Computed properties of La5ScAs2S (Cm)

This crystal was built from Sc6As2S (C2/m) by replacing 83.3% of the Sc by La in an ordered pattern.

The geometry is from r2SCAN (500 eV cutoff) under symmetry constraints. Values from PBEsol and the machine-learned potential SevenNet-l3i5 follow a separate relaxation.

Computing times, on virtual CPUs of a shared AMD EPYC server
Method | k-points | One run
r2SCAN | 9×9×4 | 4.9 min on 2 CPUs
PBEsol | 9×9×4 | 4.6 min on 1 CPU
r2SCAN+rVV10 | 9×9×4 | 2.6 min on 2 CPUs
SevenNet-l3i5 | n/a | under 1 s on 1 CPU
One run is the wall time to compute the 9-atom cell from scratch, at fixed geometry with those k-points, plus any analysis of its bands, orbitals and charges, which differs between methods.

The formation energy's elemental references include the S8 molecule. The density of states is a broadened average over interpolated bands, and can be 20% or more from the value at the Fermi level itself.

The crystal is monoclinic (Cm). Its primitive cell in fractional coordinates:
a, b, c = 7.26, 7.26, 9.193 Å; α, β, γ = 88.44°, 88.44°, 32.81°
S 0.9991 0.9991 0.9981
La 0.0634 0.0634 0.2919
La 0.9311 0.9311 0.7097
La 0.3535 0.3535 0.0762
La 0.6437 0.6437 0.9334
La 0.3417 0.3417 0.4189
Sc 0.6791 0.6791 0.57
As 0.2687 0.2687 0.7488
As 0.7198 0.7198 0.253

Property | Method and value
Formation energy (eV/atom) | r2SCAN gives −1.213, PBEsol gives −1.079, SevenNet-l3i5 gives −1.095
Volume per atom (Å³) | r2SCAN gives 29.16, PBEsol gives 27.45, SevenNet-l3i5 gives 29.30
Bulk modulus (GPa) | r2SCAN gives 47, PBEsol gives 48, SevenNet-l3i5 gives 44
Density of states within 0.4 eV of E_F (states/eV per atom) | r2SCAN gives 1.01, PBEsol gives 1.07
Shear modulus (GPa) | r2SCAN gives 22, PBEsol gives 22, SevenNet-l3i5 gives 17
Debye temperature from elasticity (K) | r2SCAN gives 210, PBEsol gives 209, SevenNet-l3i5 gives 186

It has no band gap in r2SCAN.

At 0 K, PBEsol finds no imaginary vibration at the zone centre. Its r2SCAN energy of mixing from Sc6As2S and La6As2S in the C2/m structure is +51 meV/atom.